Relaxed structures: Ge2Sb2Te5

One point defect at a time was put into Ge2Sb2Te5: Ge vacancy (site 1 of 2); Sb-on-Ge antisite (site 2 of 2). The perfect cell has 36 atoms. Its lattice was held, and the atoms relaxed.

Ge2Sb2Te5 (Cm), relaxed in PBEsol (Quantum ESPRESSO):
{"group": "Cm", "cell": {"a": 13.345, "b": 6.007, "c": 9.428, "beta": 134.7}, "sites": [["Ge", "2a", 0.084, 0, 0.3677], ["Ge", "2a", 0.4892, 0, 0.9809], ["Sb", "2a", 0.1856, 0.5, 0.7969], ["Sb", "2a", 0.313, 0, 0.2048], ["Te", "2a", 0.0023, 0, 0.0064], ["Te", "2a", 0.1111, 0.5, 0.4091], ["Te", "2a", 0.2094, 0, 0.8044], ["Te", "2a", 0.3095, 0.5, 0.2209], ["Te", "2a", 0.396, 0, 0.6089]]}

A neutral Ge vacancy (site 1 of 2) in Ge2Sb2Te5 (Cm), 36-atom cell, relaxed in PBEsol (Quantum ESPRESSO):
35
Lattice="6.6855 6.0069 6.6479 6.6855 -6.0069 6.6479 6.7186 -6.0069 -6.6966" pbc="T T T"
Sb 8.055 -3.028 -2.828
Te 8.28 -6.007 -2.643
Te 10.769 -9.398 -1.271
Te 10.769 -2.616 -1.271
Te 6.672 -3.102 -0.053
Ge 13.236 -8.98 -0.032
Ge 13.236 -3.034 -0.032
Te 0.127 0 0.008
Te 9.466 -6.007 1.199
Te 9.486 0 1.245
Ge 9.061 -3.055 1.252
Ge 2.502 0 1.396
Te 5.576 0 2.156
Te 12.05 -9.01 2.52
Te 12.05 -3.004 2.52
Sb 12.084 -6.007 2.832
Sb 5.329 -2.961 2.824
Sb 12.006 0 2.803
Sb 14.741 -2.979 3.82
Sb 8 0 3.778
Sb 8.28 -6.007 3.946
Te 8.162 -2.999 3.975
Te 8.162 2.999 3.975
Te 14.829 -6.007 4.062
Te 10.822 -6.007 5.412
Te 10.755 0 5.395
Te 13.358 -2.905 6.595
Te 6.756 0 6.649
Ge 13.23 0 6.682
Te 9.4 -2.996 7.91
Ge 15.746 -2.952 7.9
Te 9.4 2.996 7.91
Ge 9.176 0 8.126
Te 12.061 0 9.2
Sb 12.015 -3.046 9.472

A neutral Sb-on-Ge antisite (site 2 of 2) in Ge2Sb2Te5 (Cm), 36-atom cell, relaxed in PBEsol (Quantum ESPRESSO):
36
Lattice="6.6855 6.0069 6.6479 6.6855 -6.0069 6.6479 6.7186 -6.0069 -6.6966" pbc="T T T"
Sb 8.091 -2.994 -2.798
Te 8.158 -6.007 -2.622
Te 10.787 -8.994 -1.269
Te 10.787 -3.02 -1.269
Te 6.742 -3.003 -0.016
Ge 6.572 0 -0.001
Ge 13.267 -8.999 0.057
Ge 13.267 -3.014 0.057
Te 9.417 -6.007 1.18
Te 9.427 0 1.18
Ge 9.172 -3.003 1.307
Sb 2.506 0 1.267
Te 12.049 -9.009 2.597
Te 12.049 -3.005 2.597
Te 5.415 0 2.586
Sb 12.115 -6.007 2.656
Sb 5.368 -3.005 2.836
Sb 12.061 0 2.761
Sb 8.107 -6.007 3.792
Sb 8.161 0 3.809
Sb 14.777 -3.013 3.85
Te 14.878 -6.007 3.955
Te 8.147 -3.005 3.988
Te 8.147 3.005 3.988
Te 10.788 -6.007 5.31
Te 10.765 0 5.384
Te 20.019 -6.007 6.559
Te 13.428 -3.004 6.632
Te 6.73 0 6.642
Ge 13.243 0 6.686
Te 9.384 -2.932 7.872
Te 9.384 2.932 7.872
Ge 15.858 -3.004 7.955
Ge 9.162 0 7.972
Te 12.042 0 9.23
Sb 12.053 -3.002 9.484
